Computed properties of ScTaC2 (P63/mmc)

The starting structure is that of ScTaN2 (P6_3/mmc), with N replaced by C.

VASP relaxed the cell in PBE, with PBE PAW potentials (C, Sc_sv, Ta_pv), a 520 eV cutoff, Gaussian smearing of 0.1 eV. A copy was also relaxed with the machine-learned potential PET-OMat-S.

Computing times, on virtual CPUs of a shared server
Method | k-points | One run
PBE (VASP) | 14×14×4 | 3.1 min on 2 CPUs
PET-OMat-S | n/a | under 1 s on 1 CPU
One run is the wall time to compute the 8-atom cell from scratch, at fixed geometry with those k-points, plus any analysis of its bands, orbitals and charges, which differs between methods.

The density of states is a broadened average over interpolated bands, and can be 20% or more from the value at the Fermi level itself. The formation energy's elemental references include diamond-cubic C.

The crystal is hexagonal (P63/mmc). Its primitive cell in POSCAR format:
ScTaC2
1.0
0 -2.7942 1.6132
0 2.7942 1.6132
-10.4475 0 0
C Sc Ta
4 2 2
Direct
0.6667 0.3333 0.1316
0.3333 0.6667 0.8684
0.3333 0.6667 0.6316
0.6667 0.3333 0.3684
0 0 0.5
0 0 0
0.6667 0.3333 0.75
0.3333 0.6667 0.25

At 0 K, PET-OMat-S finds no imaginary vibration in a supercell of 32 atoms.

Property | PBE | PET-OMat-S
Formation energy (eV/atom) | −0.617 | −0.567
Volume per atom (Å³) | 11.77 | 11.83
Bulk modulus (GPa) | n/a | 219
Density of states at E_F (states/eV per atom) | 0.15 | n/a

It has no band gap in PBE, and the states at the Fermi level are mainly Ta d, C p and Sc d.